Relaxed structures: Ca6Sc2O

In Ca6Sc2O, every Sc atom was replaced by Cr, Fe, Y or Bi. Each began in the structure of Ca6Sc2O, and the atoms and the lattice relaxed within its symmetry.

Ca6Cr2O (Fm-3m), spin-polarized, not the ground state, relaxed in PBEsol:
{"group": "Fm-3m", "cell": {"a": 9.905}, "sites": [["Ca", "24e", 0, 0, 0.2414], ["Cr", "8c", 0.25, 0.25, 0.25], ["O", "4a", 0, 0, 0]]}

Ca6Cr2O (Fm-3m), spin-polarized, not the ground state, relaxed in HSE06:
{"group": "Fm-3m", "cell": {"a": 10.148}, "sites": [["Ca", "24e", 0, 0, 0.2403], ["Cr", "8c", 0.25, 0.25, 0.25], ["O", "4a", 0, 0, 0]]}

Ca6Fe2O (Fm-3m), spin-polarized, unstable to distortion according to a learned potential, relaxed in PBEsol:
{"group": "Fm-3m", "cell": {"a": 9.65}, "sites": [["Ca", "24e", 0, 0, 0.2424], ["Fe", "8c", 0.25, 0.25, 0.25], ["O", "4a", 0, 0, 0]]}

Ca6Y2O (Fm-3m), relaxed in PBEsol:
{"group": "Fm-3m", "cell": {"a": 10.46}, "sites": [["Ca", "24e", 0, 0, 0.235], ["O", "4a", 0, 0, 0], ["Y", "8c", 0.25, 0.25, 0.25]]}

Ca6Y2O (Fm-3m), relaxed in HSE06:
{"group": "Fm-3m", "cell": {"a": 10.686}, "sites": [["Ca", "24e", 0, 0, 0.234], ["O", "4a", 0, 0, 0], ["Y", "8c", 0.25, 0.25, 0.25]]}

Ca6Bi2O (Fm-3m), relaxed in PBEsol:
{"group": "Fm-3m", "cell": {"a": 9.867}, "sites": [["Bi", "8c", 0.25, 0.25, 0.25], ["Ca", "24e", 0, 0, 0.2438], ["O", "4a", 0, 0, 0]]}

Ca6Bi2O (Fm-3m), relaxed in HSE06:
{"group": "Fm-3m", "cell": {"a": 10.031}, "sites": [["Bi", "8c", 0.25, 0.25, 0.25], ["Ca", "24e", 0, 0, 0.2435], ["O", "4a", 0, 0, 0]]}

Ca6Y2O (Fm-3m), held on the lattice of Ca6Sc2O, relaxed in r2SCAN:
{"group": "Fm-3m", "cell": {"a": 10.4}, "sites": [["Ca", "24e", 0, 0, 0.2362], ["O", "4a", 0, 0, 0], ["Y", "8c", 0.25, 0.25, 0.25]]}

Ca6Y2O (Fm-3m), held on the lattice of Ca6Sc2O, relaxed in PBEsol:
{"group": "Fm-3m", "cell": {"a": 10.238}, "sites": [["Ca", "24e", 0, 0, 0.2372], ["O", "4a", 0, 0, 0], ["Y", "8c", 0.25, 0.25, 0.25]]}

Ca6Y2O (Fm-3m), held on the lattice of Ca6Sc2O, relaxed in HSE06:
{"group": "Fm-3m", "cell": {"a": 10.417}, "sites": [["Ca", "24e", 0, 0, 0.2367], ["O", "4a", 0, 0, 0], ["Y", "8c", 0.25, 0.25, 0.25]]}
